Relaxed structures: Ba2AgB2O6

One point defect at a time was put into Ba2AgB2O6: O vacancy (site 1 of 2); Ag vacancy. The perfect cell has 66 atoms. Its lattice was held, and the atoms relaxed.

A neutral O vacancy (site 1 of 2) in Ba2AgB2O6 (C2/m), 66-atom cell, relaxed in r2SCAN:
65
Lattice="2.5308 7.7579 5.7676 2.5308 -7.7579 5.7676 10.5952 0 0.0722" pbc="T T T"
O 10.472 -1.413 1.741
O 10.472 1.413 1.741
O 4.721 -1.251 1.79
B 4.674 0 1.843
Ba 7.931 0 1.75
O 4.721 1.251 1.79
O 7.998 -3.687 3.982
O 7.998 3.687 3.982
Ba 10.704 -5.21 4.124
Ba 5.449 -2.681 4.11
O 2.692 -1.175 4.079
Ba 10.792 0 4.136
O 2.692 1.175 4.079
Ba 5.449 2.681 4.11
Ba 10.704 5.21 4.124
O 2.778 -4.036 4.175
O 7.964 -1.369 4.17
O 7.964 1.369 4.17
O 2.778 4.036 4.175
B 3.398 0 4.327
B 3.426 -5.238 4.43
B 8.69 -2.558 4.361
B 8.69 2.558 4.361
B 3.426 5.238 4.43
O 4.699 0 4.724
O 9.95 -2.572 4.856
O 9.95 2.572 4.856
O 4.679 -5.3 4.974
O 4.679 5.3 4.974
Ag 7.79 -5.1 5.723
Ag 7.79 5.1 5.723
Ag 2.542 -2.575 5.773
Ag 7.843 0 5.771
Ag 2.542 2.575 5.773
O 11.033 -5.215 6.728
O 5.708 -2.541 6.712
O 5.708 2.541 6.712
O 11.033 5.215 6.728
O 10.998 0 6.753
B 12.294 -5.176 7.23
B 6.99 -2.568 7.169
B 12.264 0 7.237
B 6.99 2.568 7.169
B 12.294 5.176 7.23
O 7.711 -1.389 7.384
O 7.711 1.389 7.384
O 12.947 -3.984 7.517
O 7.649 -3.744 7.468
Ba 10.248 -2.604 7.493
O 12.964 -1.172 7.508
Ba 4.88 0 7.456
O 12.964 1.172 7.508
Ba 10.248 2.604 7.493
O 7.649 3.744 7.468
O 12.947 3.984 7.517
Ba 4.851 -4.955 7.611
Ba 4.851 4.955 7.611
Ba 8.012 0 9.678
O 5.255 -1.387 9.827
O 5.255 1.387 9.827
O 10.48 -1.18 9.883
O 10.48 1.18 9.883
B 11.15 0 10.189
O 12.391 0 10.754
Ag 5.136 0 11.509

A neutral O vacancy (site 1 of 2) in Ba2AgB2O6 (C2/m), 66-atom cell, relaxed in PBEsol:
65
Lattice="2.5226 7.7095 5.7085 2.5226 -7.7095 5.7085 10.5522 0 0.0752" pbc="T T T"
O 10.453 -1.393 1.727
Ba 7.917 0 1.726
O 10.453 1.393 1.727
O 4.706 -1.258 1.815
O 4.706 1.258 1.815
B 4.66 0 1.915
O 7.948 -3.683 3.937
O 7.948 3.683 3.937
O 2.643 -1.176 4.037
O 2.643 1.176 4.037
Ba 10.659 -5.175 4.091
O 2.747 -4.002 4.121
Ba 5.434 -2.677 4.075
O 7.911 -1.361 4.111
Ba 10.738 0 4.105
O 7.911 1.361 4.111
Ba 5.434 2.677 4.075
O 2.747 4.002 4.121
Ba 10.659 5.175 4.091
B 8.643 -2.547 4.31
B 3.359 0 4.275
B 8.643 2.547 4.31
B 3.401 -5.205 4.378
B 3.401 5.205 4.378
O 4.673 0 4.65
O 9.907 -2.559 4.807
O 9.907 2.559 4.807
O 4.659 -5.266 4.918
O 4.659 5.266 4.918
Ag 7.762 -5.088 5.673
Ag 2.537 -2.561 5.713
Ag 7.813 0 5.713
Ag 2.537 2.561 5.713
Ag 7.762 5.088 5.673
O 5.691 -2.527 6.645
O 5.691 2.527 6.645
O 10.997 -5.179 6.658
O 10.959 0 6.691
O 10.997 5.179 6.658
B 6.979 -2.555 7.096
B 6.979 2.555 7.096
B 12.263 -5.144 7.159
B 12.231 0 7.168
B 12.263 5.144 7.159
O 7.703 -1.379 7.328
O 7.703 1.379 7.328
O 7.648 -3.738 7.376
Ba 10.213 -2.587 7.406
O 12.939 -1.173 7.438
Ba 4.867 0 7.363
O 12.939 1.173 7.438
Ba 10.213 2.587 7.406
O 7.648 3.738 7.376
Ba 4.843 -4.93 7.523
O 12.923 -3.951 7.45
O 12.923 3.951 7.45
Ba 4.843 4.93 7.523
Ba 7.978 0 9.586
O 5.214 -1.37 9.716
O 5.214 1.37 9.716
O 10.419 -1.18 9.788
O 10.419 1.18 9.788
B 11.098 0 10.094
O 12.348 0 10.647
Ag 5.119 0 11.385

A neutral Ag vacancy in Ba2AgB2O6 (C2/m), 66-atom cell, relaxed in r2SCAN:
{"group": "C2/m", "cell": {"a": 12.597, "b": 15.516, "c": 10.595, "beta": 114.08}, "sites": [["Ag", "2d", 0, 0.5, 0.5], ["Ag", "4g", 0, 0.3355, 0], ["Ag", "4h", 0, 0.1672, 0.5], ["B", "4i", 0.1147, 0.5, 0.1366], ["B", "4i", 0.1168, 0, 0.627], ["B", "8j", 0.1143, 0.3331, 0.6369], ["B", "8j", 0.1236, 0.1699, 0.1385], ["Ba", "4i", 0.1397, 0, 0.3141], ["Ba", "4i", 0.1493, 0.5, 0.8434], ["Ba", "8j", 0.1472, 0.1645, 0.8491], ["Ba", "8j", 0.1538, 0.3348, 0.3523], ["O", "4i", 0.0838, 0.5, 0.2435], ["O", "4i", 0.0846, 0, 0.7343], ["O", "8j", 0.0731, 0.3319, 0.7357], ["O", "8j", 0.0796, 0.1713, 0.2359], ["O", "8j", 0.1319, 0.2479, 0.0707], ["O", "8j", 0.1343, 0.4243, 0.0768], ["O", "8j", 0.1365, 0.4091, 0.5805], ["O", "8j", 0.137, 0.0752, 0.5684], ["O", "8j", 0.1401, 0.258, 0.582], ["O", "8j", 0.1668, 0.1001, 0.0991]]}

A neutral Ag vacancy in Ba2AgB2O6 (C2/m), 66-atom cell, relaxed in PBEsol:
{"group": "C2/m", "cell": {"a": 12.482, "b": 15.419, "c": 10.552, "beta": 114.25}, "sites": [["Ag", "2d", 0, 0.5, 0.5], ["Ag", "4g", 0, 0.3353, 0], ["Ag", "4h", 0, 0.1671, 0.5], ["B", "4i", 0.1157, 0.5, 0.1358], ["B", "4i", 0.1162, 0, 0.6262], ["B", "8j", 0.1143, 0.333, 0.6352], ["B", "8j", 0.1246, 0.1695, 0.138], ["Ba", "4i", 0.1399, 0, 0.3133], ["Ba", "4i", 0.148, 0.5, 0.8425], ["Ba", "8j", 0.1466, 0.1643, 0.8495], ["Ba", "8j", 0.1533, 0.3346, 0.351], ["O", "4i", 0.0839, 0, 0.7344], ["O", "4i", 0.0846, 0.5, 0.2436], ["O", "8j", 0.0729, 0.3315, 0.7348], ["O", "8j", 0.0797, 0.171, 0.2359], ["O", "8j", 0.1337, 0.2479, 0.0701], ["O", "8j", 0.1356, 0.4238, 0.0754], ["O", "8j", 0.1369, 0.0757, 0.5668], ["O", "8j", 0.1373, 0.4095, 0.5785], ["O", "8j", 0.1401, 0.2573, 0.579], ["O", "8j", 0.1679, 0.0987, 0.0983]]}
